Relaxed structures: Mo2SSe3

Sheets with different numbers of (001) layers were taken from layered Mo2SSe3, stacked as in the bulk. Indices refer to the conventional cell of the ordered crystal (Pmc21). On the hexagonal axes of the simpler crystal in which S and Se aren't told apart, (001) is of the type {0001}. Each sheet stands free in vacuum, and its atoms and in-plane lattice relaxed.

Mo2SSe3 (Pmc21), relaxed in HSE06+D3 (VASP):
{"group": "Pmc2_1", "cell": {"a": 3.23, "b": 5.591, "c": 12.98}, "sites": [["Mo", "2a", 0, 0.3356, 0.2524], ["Mo", "2b", 0.5, 0.1703, 0.752], ["S", "2a", 0, 0.3337, 0.868], ["Se", "2a", 0, 0.3342, 0.6224], ["Se", "2b", 0.5, 0.1656, 0.3805], ["Se", "2b", 0.5, 0.1662, 0.1247]]}

Mo2SSe3 (Pmc21), relaxed in rVV10 (our DFT code):
{"group": "Pmc2_1", "cell": {"a": 3.32, "b": 5.747, "c": 12.996}, "sites": [["Mo", "2a", 0, 0.3356, 0.2526], ["Mo", "2b", 0.5, 0.1711, 0.7522], ["S", "2a", 0, 0.334, 0.87], ["Se", "2a", 0, 0.3346, 0.6197], ["Se", "2b", 0.5, 0.1651, 0.3831], ["Se", "2b", 0.5, 0.1659, 0.1224]]}

Mo2SSe3 (Pmc21), relaxed in r2SCAN+D3(BJ) (our DFT code):
{"group": "Pmc2_1", "cell": {"a": 3.267, "b": 5.656, "c": 12.891}, "sites": [["Mo", "2a", 0, 0.3358, 0.2524], ["Mo", "2b", 0.5, 0.1705, 0.7521], ["S", "2a", 0, 0.3337, 0.8692], ["Se", "2a", 0, 0.3342, 0.6211], ["Se", "2b", 0.5, 0.1655, 0.3816], ["Se", "2b", 0.5, 0.1662, 0.1236]]}

A sheet of Mo2SSe3 (Pmc21), 1 layer, relaxed in HSE06+D3 (VASP):
6
Lattice="3.2329 0 0 0 5.5946 0 0 0 16.4221" pbc="T T F"
Se 0 1.869 6.533
Se 1.616 4.669 6.566
Mo 1.616 0.955 8.219
Mo 0 3.719 8.223
S 0 1.869 9.723
Se 1.616 4.67 9.892

A sheet of Mo2SSe3 (Pmc21), 1 layer, relaxed in rVV10 (our DFT code):
6
Lattice="3.3165 0 0 0 5.7404 0 0 0 16.4221" pbc="T T F"
Se 0 1.917 6.498
Se 1.658 4.791 6.537
Mo 1.658 0.982 8.222
Mo 0 3.814 8.225
S 0 1.918 9.748
Se 1.658 4.792 9.928

A sheet of Mo2SSe3 (Pmc21), 1 layer, relaxed in r2SCAN+D3(BJ) (our DFT code):
6
Lattice="3.2698 0 0 0 5.6601 0 0 0 16.4221" pbc="T T F"
Se 0 1.891 6.529
Se 1.635 4.724 6.565
Mo 1.635 0.967 8.219
Mo 0 3.762 8.223
S 0 1.891 9.726
Se 1.635 4.725 9.895

A sheet of Mo2SSe3 (Pmc21), 2 layers, relaxed in HSE06+D3 (VASP):
12
Lattice="3.2315 0 0 0 5.5941 0 0 0 22.9199" pbc="T T F"
Se 0 1.868 6.524
Se 1.616 4.668 6.557
Mo 1.616 0.954 8.21
Mo 0 3.718 8.212
S 0 1.869 9.714
Se 1.616 4.669 9.878
Se 0 3.723 13.043
Se 1.616 0.929 13.074
Mo 0 1.875 14.732
Mo 1.616 4.641 14.726
S 0 3.726 16.23
Se 1.616 0.925 16.4

A sheet of Mo2SSe3 (Pmc21), 2 layers, relaxed in rVV10 (our DFT code):
12
Lattice="3.3179 0 0 0 5.7428 0 0 0 22.9199" pbc="T T F"
Se 0 1.918 6.49
Se 1.659 4.795 6.529
Mo 1.659 0.984 8.214
Mo 0 3.815 8.216
S 0 1.92 9.745
Se 1.659 4.794 9.916
Se 1.659 0.953 13.04
Se 0 3.82 13.005
Mo 0 1.926 14.733
Mo 1.659 4.761 14.726
S 0 3.825 16.253
Se 1.659 0.947 16.434

A sheet of Mo2SSe3 (Pmc21), 2 layers, relaxed in r2SCAN+D3(BJ) (our DFT code):
12
Lattice="3.2686 0 0 0 5.6584 0 0 0 22.9199" pbc="T T F"
Se 0 1.889 6.546
Se 1.634 4.723 6.582
Mo 1.634 0.967 8.237
Mo 0 3.759 8.239
S 0 1.89 9.747
Se 1.634 4.722 9.906
Se 1.634 0.939 13.045
Se 0 3.765 13.012
Mo 0 1.898 14.706
Mo 1.634 4.693 14.699
S 0 3.769 16.207
Se 1.634 0.935 16.376
